Relaxed structures: Bi4Sb2Te9

In a sheet of Bi4Sb2Te9, a fraction x of the Te atoms was replaced by S. Every composition used one cell of 15 atoms with 9 of these sites, and the atoms and the in-plane lattice relaxed.

A sheet of Bi4Sb2Te7S2, relaxed in PBEsol:
15
Lattice="2.1161 10.9867 0 -4.2322 0 0 0 0 20.3887" pbc="T T F"
Te 0 6.183 6.337
Te -2.116 2.257 6.461
S -2.116 9.863 6.851
Bi -2.116 4.87 8.066
Sb 0 1.087 8.191
Bi 0 8.641 8.164
Te 0 3.639 10.125
Te -2.116 7.342 10.178
Te -2.116 0.014 10.274
Bi 0 6.026 12.222
Bi -2.116 2.522 12.258
Sb -2.116 9.789 12.267
S -2.116 4.905 13.577
Te 0 1.201 13.993
Te 0 8.567 13.95

A sheet of Bi4Sb2Te3S6, relaxed in PBEsol:
15
Lattice="2.0382 10.6358 0 -4.066 -0.002 0 0 0 19.94" pbc="T T F"
Te -2.032 9.391 6.328
S 0.001 6.055 6.612
S -2.033 2.275 6.778
Bi -2.031 4.833 7.956
Sb -0.006 1.145 8.086
Bi 0.003 8.247 8.213
S -2.027 0.066 9.944
Te 0.002 3.533 9.955
S -2.033 6.981 9.989
Sb -2.027 9.56 11.746
Bi -2.032 2.262 11.941
Bi 0.005 5.93 11.891
S 0.001 0.977 13.281
S -2.029 4.685 13.254
Te 0.01 8.496 13.576

A sheet of Bi4Sb2TeS8, relaxed in PBEsol:
15
Lattice="1.9946 10.3466 0 -3.9892 0 0 0 0 19.7905" pbc="T T F"
S -1.995 2.263 6.472
S -1.995 9.284 6.529
S 0 5.573 6.584
Sb 0 1.149 7.815
Bi 0 7.97 7.947
Bi -1.995 4.518 8.071
S -1.995 6.912 9.781
Te -1.995 0 9.895
S 0 3.435 10.01
Bi 0 5.829 11.72
Bi -1.995 2.376 11.843
Sb -1.995 9.198 11.975
S -1.995 4.773 13.207
S 0 1.062 13.261
S 0 8.084 13.318

A sheet of Bi4Sb2S9, relaxed in PBEsol:
15
Lattice="1.9723 10.2728 0 -3.9446 0 0 0 0 19.6409" pbc="T T F"
S 0 5.716 6.51
S -1.972 2.166 6.58
S -1.972 9.246 6.556
Sb 0 1.114 7.996
Bi -1.972 4.556 7.964
Bi 0 8.014 7.997
S -1.972 0 9.82
S -1.972 6.829 9.791
S 0 3.444 9.85
Bi -1.972 2.259 11.644
Sb -1.972 9.159 11.645
Bi 0 5.717 11.677
S 0 1.027 13.085
S -1.972 4.557 13.131
S 0 8.107 13.061
